Relaxed structures: Cs2Rb

One point defect at a time was put into Cs2Rb: Rb vacancy; Cs vacancy. The perfect cell has 27 atoms. Its lattice was held, and the atoms relaxed.

Cs2Rb (Fmmm), relaxed in PBEsol (GPAW):
{"group": "Fmmm", "cell": {"a": 7.053, "b": 7.548, "c": 22.538}, "sites": [["Cs", "8i", 0, 0, 0.339], ["Rb", "4a", 0, 0, 0]]}

A neutral Rb vacancy in Cs2Rb (Fmmm), 27-atom cell, relaxed in PBEsol (GPAW):
{"group": "Fmmm", "cell": {"a": 21.158, "b": 22.538, "c": 22.644}, "sites": [["Cs", "8h", 0, 0.1618, 0.5], ["Cs", "16m", 0, 0.1595, 0.1678], ["Cs", "16o", 0.1624, 0.1555, 0], ["Cs", "32p", 0.1671, 0.1626, 0.3345], ["Rb", "8g", 0.1651, 0, 0.5], ["Rb", "8i", 0, 0, 0.3341], ["Rb", "16n", 0.1684, 0, 0.1696]]}

A neutral Cs vacancy in Cs2Rb (Fmmm), 27-atom cell, relaxed in PBEsol (GPAW):
{"group": "Fmm2", "cell": {"a": 21.158, "b": 22.644, "c": 22.538}, "sites": [["Cs", "4a", 0, 0, 0.9976], ["Cs", "8c", 0, 0.1661, 0.4932], ["Cs", "8c", 0, 0.1662, 0.1725], ["Cs", "8d", 0.1645, 0, 0.1732], ["Cs", "8d", 0.1674, 0, 0.4941], ["Cs", "16e", 0.1615, 0.162, 0.6718], ["Cs", "16e", 0.1669, 0.1671, 0.9956], ["Rb", "4a", 0, 0, 0.3337], ["Rb", "8c", 0, 0.1671, 0.8348], ["Rb", "8d", 0.16, 0, 0.8309], ["Rb", "16e", 0.1685, 0.1668, 0.3325]]}
